Cu2Au3Ge (Cmmm)

This crystal was derived from Cu2In3Sn (Cmmm; itself made from In by substitution) by replacing In by Au, then replacing Sn by Ge.

PBEsol: plane-wave DFT, gave the structure
HSE06: hybrid DFT, relaxed for itself
PET-MAD-S 1.6: machine-learned potential, relaxed for itself
r2SCAN: meta-GGA DFT, relaxed for itself

Computing times, on virtual CPUs of a shared AMD EPYC server
Method | k-points | One run
PBEsol | 9×9×9 | 48 s on 1 CPU
r2SCAN | 9×9×9 | 35 s on 1 CPU
HSE06 | 7×7×7 | 34 s on 6 CPUs
PET-MAD-S 1.6 | n/a | under 1 s on 1 CPU
One run is the wall time to compute the 6-atom cell from scratch, at fixed geometry with those k-points, plus any analysis of its bands, orbitals and charges, which differs between methods.

The cell's proportions changed by 22% as it relaxed. A machine-learned potential finds that this structure, once disturbed, distorts and gains at least 11 meV per atom. HSE06 tends to make a metal's bands too wide and its moments too large, so a GGA is often nearer to measurement. The density of states is a broadened average over interpolated bands, and can be 20% or more from the value at the Fermi level itself.

The crystal is orthorhombic, Cmmm (No. 65), with a = 4.267 Å, b = 12.969 Å, c = 3.292 Å. Its sites are Cu 4j (0, 0.3332, 1/2); Au 4i (0, 0.1734, 0), 2b (0, 1/2, 0); Ge 2d (0, 0, 1/2).

Property | PBEsol | HSE06 | PET-MAD-S 1.6 | r2SCAN
Formation energy (eV/atom) | 0.018 | 0.008 | 0.075 | 0.070
Volume per atom (Å³) | 15.18 | 15.71 | 15.50 | 15.53
Density of states at E_F (states/eV per atom) | 0.28 | 0.23 | n/a | 0.27
Highest phonon at Γ (cm⁻¹) | 168 | n/a | 161 | 159

It has no band gap in PBEsol. It has none in HSE06 either.

At 0 K, PBEsol finds it unstable, with imaginary vibration at the zone centre (down to 28i cm⁻¹).